Relaxed structures: BaZnSi

The amount of Ga in BaZnSi was varied, by putting it in place of one Si atom in cells of 24 and 12 atoms. In each cell the atoms and the lattice relaxed.

BaZnSi (P63/mmc), relaxed in r2SCAN+SOC (our DFT code):
{"group": "P6_3/mmc", "cell": {"a": 4.349, "c": 9.846}, "sites": [["Ba", "2a", 0, 0, 0], ["Si", "2d", "1/3", "2/3", 0.75], ["Zn", "2c", "1/3", "2/3", 0.25]]}

BaZnSi (P63/mmc), relaxed in HSE06 (our DFT code):
{"group": "P6_3/mmc", "cell": {"a": 4.403, "c": 9.708}, "sites": [["Ba", "2a", 0, 0, 0], ["Si", "2d", "1/3", "2/3", 0.75], ["Zn", "2c", "1/3", "2/3", 0.25]]}

BaZnSi (P63/mmc), relaxed in HISS (our DFT code):
{"group": "P6_3/mmc", "cell": {"a": 4.386, "c": 9.712}, "sites": [["Ba", "2a", 0, 0, 0], ["Si", "2d", "1/3", "2/3", 0.75], ["Zn", "2c", "1/3", "2/3", 0.25]]}

BaZnSi (P63/mmc), relaxed in optB88-vdW (CP2K):
{"group": "P6_3/mmc", "cell": {"a": 4.407, "c": 9.777}, "sites": [["Ba", "2a", 0, 0, 0], ["Si", "2d", "1/3", "2/3", 0.75], ["Zn", "2c", "1/3", "2/3", 0.25]]}

Ga substituting for Si in BaZnSi (P63/mmc), 12.5% Ga, relaxed in r2SCAN (our DFT code):
{"group": "P-6m2", "cell": {"a": 8.711, "c": 9.906}, "sites": [["Ba", "2h", "1/3", "2/3", 0.2495], ["Ba", "6n", 0.3348, 0.1674, 0.2474], ["Ga", "1b", 0, 0, 0.5], ["Si", "1e", "2/3", "1/3", 0], ["Si", "3j", 0.1668, 0.3336, 0], ["Si", "3k", 0.5006, 0.0012, 0.5], ["Zn", "1a", 0, 0, 0], ["Zn", "1f", "2/3", "1/3", 0.5], ["Zn", "3j", 0.0012, 0.5006, 0], ["Zn", "3k", 0.1693, 0.3385, 0.5]]}

Ga substituting for Si in BaZnSi (P63/mmc), 12.5% Ga, relaxed in PBEsol (our DFT code):
{"group": "P-6m2", "cell": {"a": 8.609, "c": 9.75}, "sites": [["Ba", "2h", "1/3", "2/3", 0.249], ["Ba", "6n", 0.3353, 0.1677, 0.2472], ["Ga", "1b", 0, 0, 0.5], ["Si", "1e", "2/3", "1/3", 0], ["Si", "3j", 0.1667, 0.3334, 0], ["Si", "3k", 0.5009, 0.0017, 0.5], ["Zn", "1a", 0, 0, 0], ["Zn", "1f", "2/3", "1/3", 0.5], ["Zn", "3j", 0.0011, 0.5006, 0], ["Zn", "3k", 0.17, 0.3401, 0.5]]}

Ga substituting for Si in BaZnSi (P63/mmc), 12.5% Ga, relaxed in r2SCAN+SOC (our DFT code):
{"group": "P-6m2", "cell": {"a": 8.71, "c": 9.904}, "sites": [["Ba", "2h", "1/3", "2/3", 0.2494], ["Ba", "6n", 0.3348, 0.1674, 0.2474], ["Ga", "1b", 0, 0, 0.5], ["Si", "1e", "2/3", "1/3", 0], ["Si", "3j", 0.1668, 0.3335, 0], ["Si", "3k", 0.5006, 0.0012, 0.5], ["Zn", "1a", 0, 0, 0], ["Zn", "1f", "2/3", "1/3", 0.5], ["Zn", "3j", 0.0012, 0.5006, 0], ["Zn", "3k", 0.1693, 0.3385, 0.5]]}

Ga substituting for Si in BaZnSi (P63/mmc), 12.5% Ga, relaxed in HSE06 (our DFT code):
{"group": "P-6m2", "cell": {"a": 8.81, "c": 9.815}, "sites": [["Ba", "2h", "1/3", "2/3", 0.2491], ["Ba", "6n", 0.3351, 0.1675, 0.2462], ["Ga", "1b", 0, 0, 0.5], ["Si", "1e", "2/3", "1/3", 0], ["Si", "3j", 0.1669, 0.3338, 0], ["Si", "3k", 0.5007, 0.0014, 0.5], ["Zn", "1a", 0, 0, 0], ["Zn", "1f", "2/3", "1/3", 0.5], ["Zn", "3j", 0.0017, 0.5008, 0], ["Zn", "3k", 0.1693, 0.3387, 0.5]]}

Ga substituting for Si in BaZnSi (P63/mmc), 12.5% Ga, relaxed in HISS (our DFT code):
{"group": "P-6m2", "cell": {"a": 8.775, "c": 9.82}, "sites": [["Ba", "2h", "1/3", "2/3", 0.2489], ["Ba", "6n", 0.335, 0.1675, 0.2462], ["Ga", "1b", 0, 0, 0.5], ["Si", "1e", "2/3", "1/3", 0], ["Si", "3j", 0.1669, 0.3338, 0], ["Si", "3k", 0.5007, 0.0015, 0.5], ["Zn", "1a", 0, 0, 0], ["Zn", "1f", "2/3", "1/3", 0.5], ["Zn", "3j", 0.0015, 0.5008, 0], ["Zn", "3k", 0.1694, 0.3389, 0.5]]}

Ga substituting for Si in BaZnSi (P63/mmc), 12.5% Ga, relaxed in optB88-vdW (CP2K):
{"group": "P-6m2", "cell": {"a": 8.836, "c": 9.827}, "sites": [["Ba", "2h", "1/3", "2/3", 0.2487], ["Ba", "6n", 0.3349, 0.1674, 0.2471], ["Ga", "1b", 0, 0, 0.5], ["Si", "1e", "2/3", "1/3", 0], ["Si", "3j", 0.1668, 0.3335, 0], ["Si", "3k", 0.5008, 0.0017, 0.5], ["Zn", "1a", 0, 0, 0], ["Zn", "1f", "2/3", "1/3", 0.5], ["Zn", "3j", 0.0016, 0.5008, 0], ["Zn", "3k", 0.1702, 0.3405, 0.5]]}

Ga substituting for Si in BaZnSi (P63/mmc), 25% Ga, relaxed in r2SCAN (our DFT code):
12
Lattice="4.3668 0 0 -2.1834 3.7818 0 0 0 19.8538" pbc="T T T"
Si 2.183 1.261 2.421
Zn 0 2.521 2.419
Ba 0 0 4.872
Zn 2.183 1.261 7.445
Ga 0 2.521 7.445
Ba 0 0 10.019
Si 2.183 1.261 12.469
Zn 0 2.521 12.471
Ba 0 0 14.923
Zn 2.183 1.261 17.372
Si 0 2.521 17.372
Ba 0 0 19.821

Ga substituting for Si in BaZnSi (P63/mmc), 25% Ga, relaxed in PBEsol (our DFT code):
12
Lattice="4.3186 0 0 -2.1593 3.74 0 0 0 19.482" pbc="T T T"
Si 2.159 1.247 2.389
Zn 0 2.493 2.38
Ba 0 0 4.787
Zn 2.159 1.247 7.306
Ga 0 2.493 7.306
Ba 0 0 9.824
Si 2.159 1.247 12.223
Zn 0 2.493 12.231
Ba 0 0 14.639
Zn 2.159 1.247 17.047
Si 0 2.493 17.047
Ba 0 0 19.455

Ga substituting for Si in BaZnSi (P63/mmc), 25% Ga, relaxed in r2SCAN+SOC (our DFT code):
12
Lattice="4.3661 0 0 -2.1831 3.7812 0 0 0 19.8507" pbc="T T T"
Si 2.183 1.26 2.421
Zn 0 2.521 2.419
Ba 0 0 4.871
Zn 2.183 1.26 7.444
Ga 0 2.521 7.444
Ba 0 0 10.017
Si 2.183 1.26 12.467
Zn 0 2.521 12.469
Ba 0 0 14.92
Zn 2.183 1.26 17.369
Si 0 2.521 17.369
Ba 0 0 19.819

Ga substituting for Si in BaZnSi (P63/mmc), 25% Ga, relaxed in HSE06 (our DFT code):
12
Lattice="4.4113 0 0 -2.2056 3.8203 0 0 0 19.7933" pbc="T T T"
Si 2.206 1.273 2.38
Zn 0 2.547 2.381
Ba 0 0 4.804
Zn 2.206 1.273 7.422
Ga 0 2.547 7.422
Ba 0 0 10.041
Si 2.206 1.273 12.465
Zn 0 2.547 12.464
Ba 0 0 14.888
Zn 2.206 1.273 17.319
Si 0 2.547 17.319
Ba 0 0 19.75

Ga substituting for Si in BaZnSi (P63/mmc), 25% Ga, relaxed in HISS (our DFT code):
12
Lattice="4.3922 0 0 -2.1961 3.8038 0 0 0 19.8142" pbc="T T T"
Si 2.196 1.268 2.382
Zn 0 2.536 2.381
Ba 0 0 4.804
Zn 2.196 1.268 7.43
Ga 0 2.536 7.43
Ba 0 0 10.057
Si 2.196 1.268 12.479
Zn 0 2.536 12.48
Ba 0 0 14.907
Zn 2.196 1.268 17.337
Si 0 2.536 17.337
Ba 0 0 19.768

Ga substituting for Si in BaZnSi (P63/mmc), 25% Ga, relaxed in optB88-vdW (CP2K):
12
Lattice="4.4338 0 0 -2.2169 3.8397 0 0 0 19.6796" pbc="T T T"
Si 2.217 1.28 2.402
Zn 0 2.56 2.415
Ba 0 0 4.834
Zn 2.217 1.28 7.38
Ga 0 2.56 7.38
Ba 0 0 9.926
Zn 0 2.56 12.345
Si 2.217 1.28 12.358
Ba 0 0 14.786
Zn 2.217 1.28 17.22
Si 0 2.56 17.22
Ba 0 0 19.654
